Relaxed structures: MoSe2

In a sheet of MoSe2, every Mo atom was replaced by Ta or W. Each began in the structure of MoSe2, and the atoms and the in-plane lattice relaxed within its symmetry.

A sheet of TaSe2, held on the lattice of MoSe2, relaxed in PBE (GPAW):
3
Lattice="3.3179 0 0 -1.6589 2.8734 0 0 0 16.3418" pbc="T T F"
Se 0 1.916 6.441
Ta 1.659 0.958 8.17
Se 0 1.916 9.9
